GaAlIn3BP6 (Cm)

GaAlIn3BP6 was modelled from GaAl4BP6 (Cm; itself made from AlP by substitution) by replacing 75% of the Al by In in an ordered pattern.

How was it computed?
Structure relaxed by HSE06 in the program VASP. Relaxed separately: r2SCAN (VASP) and the machine-learned potential PET-MAD-S 1.6+D3(BJ).

Computing times, on virtual CPUs of a shared Intel Xeon server
Method | k-points | One run
HSE06 (VASP) | 3×2×3 | 4.7 min on 16 CPUs
r2SCAN (VASP) | 7×5×7 | 3.6 min on 12 CPUs
PET-MAD-S 1.6+D3(BJ) | n/a | under 1 s on 1 CPU
One run is the wall time to compute the 12-atom cell from scratch, at fixed geometry with those k-points, plus any analysis of its bands, orbitals and charges, which differs between methods. Semilocal runs correct the energies, forces and stresses of HSE06 (VASP) for a coarse k-mesh, and a single run's time leaves them out.

The formation energy's elemental references include orthorhombic P. The HSE06 k-mesh is coarse, which can put its gap about 0.1 eV off.

Where are the atoms?
Monoclinic, Cm (No. 8), with a = 20.366 Å, b = 3.863 Å, c = 6.438 Å, β = 90.1°
B 2a (0.1166, 0, 0.499)
Al 2a (0.8880, 0, 0.995)
In 2a (0.4480, 0, 0.499), 2a (0.2197, 0, 0.997), 2a (0.5600, 0, 0.002)
P 2a (0.8793, 0, 0.632), 2a (0.4416, 0, 0.106), 2a (0.2088, 0, 0.602), 2a (0.7830, 0, 0.133), 2a (0.5726, 0, 0.603), 2a (0.1123, 0, 0.188)
Ga 2a (0.7699, 0, 0.494)

What does the calculation predict?
Property | Method and value
Band gap (eV) | HSE06 gives 1.28, r2SCAN gives 0.77
Formation energy (eV/atom) | HSE06 gives −0.286, r2SCAN gives −0.318, PET-MAD-S 1.6+D3(BJ) gives −0.315
Volume per atom (Å³) | HSE06 gives 21.10, r2SCAN gives 21.20, PET-MAD-S 1.6+D3(BJ) gives 20.90
Bulk modulus (GPa) | PET-MAD-S 1.6+D3(BJ) gives 81
Harmonic-mean electron mass (m_e) | r2SCAN gives 0.424
Harmonic-mean hole mass (m_e) | r2SCAN gives 0.28

In HSE06 the gap is indirect; the valence edge is mainly P p.

What is known of its stability?
At 0 K, PET-MAD-S 1.6+D3(BJ) finds no imaginary vibration in a supercell of 48 atoms.